Crystal record: WTeSO9 (P3m1)

This crystal was modelled from W2MoO9 (P-3m1; itself made from WO3 by substitution) by replacing 50% of the W by Te in an ordered pattern, then replacing Mo by S.

Method
Structure relaxed by PBE in the program VASP. Also run on that structure: LAK (VASP). Relaxed separately: the machine-learned potential PET-MAD-S 1.6.

Computing times, on virtual CPUs of a shared server
Method | k-points | One run
PBE (VASP) | 7×7×5 | 1.9 min on 6 CPUs
LAK (VASP) | 7×7×5 | 4.1 min on 6 CPUs
PET-MAD-S 1.6 | n/a | under 1 s on 1 CPU
One run is the wall time to compute the 12-atom cell from scratch, at fixed geometry with those k-points, plus any analysis of its bands, orbitals and charges, which differs between methods.

A machine-learned potential finds that this structure, once disturbed, distorts and gains at least 102 meV per atom. The density of states is a broadened average over interpolated bands, and can be 20% or more from the value at the Fermi level itself. The orbitals' densities at the program's own Fermi level add up to more than the PBE density of states. Two such values in three are over 10% too low, and some by half. The formation energy's elemental references include the S8 molecule.

Structure
{"space_group": "P3m1 (No. 156)", "abc_angstrom": [5.184, 5.184, 6.284], "angles": [90, 90, 120], "sites": [["O", "3d", 0.503, 0.0061, 0.5034], ["O", "3d", 0.2939, 0.147, 0.161], ["O", "3d", 0.1523, 0.3046, 0.8489], ["S", "1a", 0, 0, 0.9835], ["Te", "1c", 0.6667, 0.3333, 0.3044], ["W", "1b", 0.3333, 0.6667, 0.6721]]}

Properties
Formation energy (eV/atom): PBE gives −0.928
Volume per atom (Å³): PBE gives 12.19, PET-MAD-S 1.6 gives 11.80
Density of states within 0.4 eV of E_F (states/eV per atom): PBE gives 0.11, LAK gives 0.05

It has no band gap in PBE, and the states at the Fermi level are mainly O p.

Stability
At 0 K, PET-MAD-S 1.6 finds it unstable, with imaginary vibration at the zone centre (down to 198i cm⁻¹).